Relaxed structures: Zr2VSe6

In a sheet of Zr2VSe6, one Se atom in 24 was replaced by Br or Sb. All runs used one cell of 36 atoms, in which the atoms and the in-plane lattice relaxed.

A sheet of Zr2VSe6, spin-polarized, relaxed in PBEsol:
36
Lattice="-12.4532 0 0 6.2266 -10.7848 0 0 0 16.1782" pbc="T T F"
Se -0.984 -9.08 6.505
Se 5.242 -9.08 6.505
Se -4.098 -7.097 6.505
Se 2.129 -7.097 6.505
Se -7.371 -5.392 6.505
Se -1.144 -5.392 6.505
Se -4.098 -3.687 6.505
Se 2.129 -3.687 6.505
Se -7.211 -1.705 6.505
Se -0.984 -1.705 6.505
Se -10.484 0 6.505
Se -4.258 0 6.505
Zr -3.113 -8.987 8.089
Zr 3.113 -8.987 8.089
Zr -6.227 -7.19 8.089
Zr 0 -7.19 8.089
V -3.113 -5.392 8.089
V 3.113 -5.392 8.089
Zr -6.227 -3.595 8.089
Zr 0 -3.595 8.089
Zr -9.34 -1.797 8.089
Zr -3.113 -1.797 8.089
V -6.227 0 8.089
V 0 0 8.089
Se -5.242 -9.08 9.673
Se 0.984 -9.08 9.673
Se -2.129 -7.097 9.673
Se 4.098 -7.097 9.673
Se -5.082 -5.392 9.673
Se 1.144 -5.392 9.673
Se -8.355 -3.687 9.673
Se -2.129 -3.687 9.673
Se -5.242 -1.705 9.673
Se 0.984 -1.705 9.673
Se -8.195 0 9.673
Se -1.969 0 9.673

Br substituting for Se in a sheet of Zr2VSe6, 1 in 24, spin-polarized, relaxed in PBEsol:
36
Lattice="-12.4838 -0.0194 0 6.2251 -10.821 0 0 0 16.1782" pbc="T T F"
Se -4.3 -10.804 6.51
Se -7.206 -9.126 6.51
Se -0.992 -9.128 6.471
Se 2.142 -7.158 6.502
Se -4.103 -7.107 6.483
Se -7.409 -5.423 6.471
Se -1.126 -5.432 6.513
Se -4.141 -3.691 6.513
Se 2.111 -3.707 6.527
Br -1.012 -1.753 6.512
Se -7.27 -1.724 6.502
Se -4.266 -0.026 6.527
Zr -3.082 -8.989 8.046
Zr -6.244 -7.163 8.046
V -0.047 -10.829 8.086
Zr 3.137 -9.052 8.099
Zr 0.029 -7.27 8.085
V -9.355 -5.456 8.086
V -3.12 -5.404 8.075
Zr 0.021 -3.728 8.148
Zr -6.311 -3.609 8.085
Zr -9.408 -1.809 8.099
Zr -3.239 -1.846 8.148
V -6.139 -10.634 8.159
Se 0.94 -1.7 9.628
Se -1.942 -0.036 9.628
Se -2.002 -10.818 9.657
Se -5.235 -9.067 9.694
Se 0.995 -9.138 9.673
Se -8.367 -7.143 9.657
Se -2.144 -7.14 9.657
Se 1.134 -5.463 9.701
Se -5.111 -5.427 9.657
Se -8.411 -3.708 9.673
Se -2.143 -3.712 9.675
Se -5.298 -1.749 9.701

Sb substituting for Se in a sheet of Zr2VSe6, 1 in 24, spin-polarized, relaxed in PBEsol:
36
Lattice="-12.4068 -0.0044 0 6.1996 -10.7468 0 0 0 16.1782" pbc="T T F"
Sb -0.809 -1.402 6.231
Se -0.98 -9.077 6.398
Se -4.082 -7.071 6.414
Se -7.371 -5.387 6.398
Se 5.189 -9.237 6.538
Se 2.141 -7.107 6.463
Se -1.1 -5.208 6.524
Se -3.96 -3.557 6.524
Se 1.98 -3.59 6.523
Se -7.225 -1.699 6.463
Se -10.593 -0.125 6.538
Se -4.099 -0.08 6.523
Zr -3.087 -8.974 7.973
Zr -6.228 -7.16 7.973
Zr -0.023 -7.192 7.969
V -3.126 -5.415 8.037
V 3.065 -5.355 8.048
Zr -6.217 -3.616 7.969
V -6.17 -0.024 8.048
Zr 3.047 -8.937 8.14
Zr -9.263 -1.829 8.14
Zr 0.03 -3.664 8.336
Zr -3.188 -1.806 8.336
V -6.162 -10.673 8.436
Se -1.973 -10.71 9.629
Se -8.289 -7.063 9.629
Se -2.139 -7.129 9.589
Se -5.104 -5.417 9.589
Se 0.917 -9.019 9.654
Se -5.152 -8.924 9.703
Se 1.151 -5.477 9.722
Se -8.269 -3.715 9.654
Se -5.319 -1.742 9.722
Se 4.215 -10.706 9.802
Se -2.155 -3.733 9.771
Se -11.379 -1.703 9.802
